Relaxed structures: ZrTi4Mn

Films of ZrTi4Mn were cut with (010) or (110) faces. Each has the bulk's composition, and bare surfaces. Indices refer to the conventional cell of the ordered crystal (C2/m). The in-plane lattice was held at the bulk's, and all atoms relaxed.

The (010) surface of ZrTi4Mn (C2/m), 8.9 Å film, relaxed in r2SCAN:
24
Lattice="8.1406 -0.0101 0 -0.2486 5.5323 0 0 0 19.6508" pbc="T T F"
Ti 6.274 0.736 6.376
Ti 1.618 4.787 6.376
Zr 3.946 2.761 6.456
Ti 1.103 2.001 6.724
Ti 6.789 3.521 6.724
Mn 4.07 -0.005 6.831
Zr 0 0 8.58
Ti 2.861 0.847 8.732
Ti 5.627 1.934 8.672
Mn -0.124 2.766 8.667
Ti 2.265 3.589 8.672
Ti 5.031 4.675 8.732
Ti 1.085 1.914 10.919
Ti 6.807 3.608 10.919
Mn 4.07 -0.005 10.984
Ti 6.46 0.817 10.979
Ti 1.432 4.705 10.979
Zr 3.946 2.761 11.071
Mn -0.124 2.766 12.82
Ti 2.843 0.76 12.926
Ti 5.049 4.762 12.926
Zr 0 0 13.195
Ti 5.813 2.015 13.275
Ti 2.079 3.507 13.275

The (010) surface of ZrTi4Mn (C2/m), 8.9 Å film, relaxed in PBEsol:
24
Lattice="8.0378 0.0001 0 -0.2386 5.4736 0 0 0 19.6508" pbc="T T F"
Ti 6.257 0.721 6.441
Ti 1.543 4.752 6.441
Zr 3.9 2.737 6.477
Ti 1.087 1.965 6.745
Ti 6.713 3.509 6.745
Mn 4.019 0 6.895
Zr 0 0 8.622
Mn -0.119 2.737 8.643
Ti 2.815 0.852 8.74
Ti 5.547 1.917 8.662
Ti 2.253 3.556 8.662
Ti 4.984 4.622 8.74
Ti 1.085 1.885 10.911
Ti 6.714 3.589 10.911
Mn 4.019 0 11.007
Ti 6.391 0.82 10.989
Zr 3.9 2.737 11.029
Ti 1.408 4.654 10.989
Mn -0.119 2.737 12.756
Ti 2.813 0.772 12.905
Ti 4.986 4.701 12.905
Zr 0 0 13.174
Ti 5.681 2.015 13.21
Ti 2.118 3.458 13.21

The (110) surface of ZrTi4Mn (C2/m), 7.8 Å film, relaxed in r2SCAN:
12
Lattice="5.312 -0.0066 0 -2.6151 4.8434 0 0 0 19.6466" pbc="T T F"
Ti 0.459 1.972 6.744
Ti 3.161 3.593 6.742
Zr 3.116 0.355 7.635
Mn -0.851 2.781 8.337
Ti 0.458 0.366 8.927
Ti 1.816 2.78 9.032
Ti 3.131 0.39 10.615
Ti -0.823 2.81 10.719
Mn 0.486 0.395 11.31
Zr 1.831 2.815 12.012
Ti 4.488 1.198 12.902
Ti -0.829 4.42 12.904

The (110) surface of ZrTi4Mn (C2/m), 7.8 Å film, relaxed in PBEsol:
12
Lattice="5.2547 0 0 -2.581 4.7821 0 0 0 19.6466" pbc="T T F"
Ti 0.469 1.961 6.77
Ti 3.133 3.56 6.769
Zr 3.091 0.368 7.647
Mn -0.827 2.759 8.364
Ti 0.464 0.37 8.93
Ti 1.802 2.76 9.057
Ti 3.096 0.377 10.59
Ti -0.821 2.768 10.717
Mn 0.47 0.378 11.283
Zr 1.806 2.769 12
Ti 4.428 1.176 12.877
Ti -0.817 4.359 12.877
